Crystal record: Tl3InTe2 (Cm)

This crystal was built from In2Se (P63/mmc) by replacing Se by Te, then replacing 75% of the In by Tl in an ordered pattern.

The geometry is from PBEsol (VASP, 450 eV cutoff) under symmetry constraints. Values from the machine-learned potential PET-OMAD-S follow a separate relaxation.

Computing times, on virtual CPUs of a shared Intel Xeon server
Method | k-points | One run
PBEsol (VASP) | 7×7×7 | 3.3 min on 12 CPUs
r2SCAN (VASP) | 7×7×7 | 3.8 min on 16 CPUs
PET-OMAD-S | n/a | under 1 s on 1 CPU
One run is the wall time to compute the 12-atom cell from scratch, at fixed geometry with those k-points, plus any analysis of its bands, orbitals and charges, which differs between methods.

Property | PBEsol | PET-OMAD-S
Formation energy (eV/atom) | −0.198 | −0.192
Volume per atom (Å³) | 33.45 | 33.10
Bulk modulus (GPa) | n/a | 22

It has no band gap in PBEsol.

At 0 K, PET-OMAD-S finds no imaginary vibration in a supercell of 24 atoms. Its PBEsol energy of mixing from In2Te and Tl2Te in the P63/mmc structure is +3 meV/atom.

Monoclinic, Cm (No. 8), with a = 24.248 Å, b = 4.485 Å, c = 7.796 Å, β = 108.7°
Te 2a (0.8704, 0, 0.874), 2a (0.3739, 0, 0.368), 2a (0.6220, 0, 0.627), 2a (0.1219, 0, 0.118)
Tl 2a (0.4557, 0, 0.108), 2a (0.9566, 0, 0.635), 2a (0.0440, 0, 0.376), 2a (0.7074, 0, 0.030), 2a (0.2052, 0, 0.552), 2a (0.7953, 0, 0.455)
In 2a (0.5492, 0, 0.885), 2a (0.2984, 0, 0.973)